Relaxed structures: Ag3SbS3

In Ag3SbS3, one Sb atom in 4 was replaced by Mg or Si. All runs used one cell of 28 atoms, in which the atoms and the lattice relaxed.

Ag3SbS3 (R3c), relaxed in PBE (VASP):
{"group": "R3c", "cell": {"a": 10.929, "c": 9.613}, "sites": [["Ag", "18b", 0.0397, 0.2899, 0.7042], ["S", "18b", 0.217, 0.4384, 0.0372], ["Sb", "6a", 0, 0, 0.0017]]}

Mg substituting for Sb in Ag3SbS3 (R3c), 1 in 4, relaxed in PBE (VASP):
{"group": "R3", "cell": {"a": 10.955, "c": 19.086}, "sites": [["Ag", "9b", 0.0688, 0.6956, 0.0126], ["Ag", "9b", 0.0729, 0.3751, 0.2741], ["Ag", "9b", 0.0749, 0.376, 0.7778], ["Ag", "9b", 0.0801, 0.7046, 0.5147], ["Mg", "3a", 0, 0, 0.7096], ["S", "9b", 0.0854, 0.5474, 0.3588], ["S", "9b", 0.1029, 0.5574, 0.8603], ["S", "9b", 0.1065, 0.5496, 0.0992], ["S", "9b", 0.107, 0.55, 0.5981], ["Sb", "3a", 0, 0, 0.2587], ["Sb", "3a", 0, 0, 0.4987], ["Sb", "3a", 0, 0, 0.9982]]}

Si substituting for Sb in Ag3SbS3 (R3c), 1 in 4, spin-polarized, relaxed in PBE (VASP):
{"group": "R3", "cell": {"a": 10.89, "c": 19.231}, "sites": [["Ag", "9b", 0.0741, 0.3543, 0.7766], ["Ag", "9b", 0.0754, 0.6939, 0.5145], ["Ag", "9b", 0.082, 0.3769, 0.2718], ["Ag", "9b", 0.0901, 0.7088, 0.0174], ["S", "9b", 0.1038, 0.8873, 0.6875], ["S", "9b", 0.1045, 0.5488, 0.8521], ["S", "9b", 0.105, 0.5484, 0.6021], ["S", "9b", 0.1051, 0.5517, 0.1021], ["Sb", "3a", 0, 0, 0.0008], ["Sb", "3a", 0, 0, 0.2511], ["Sb", "3a", 0, 0, 0.5013], ["Si", "3a", 0, 0, 0.7263]]}
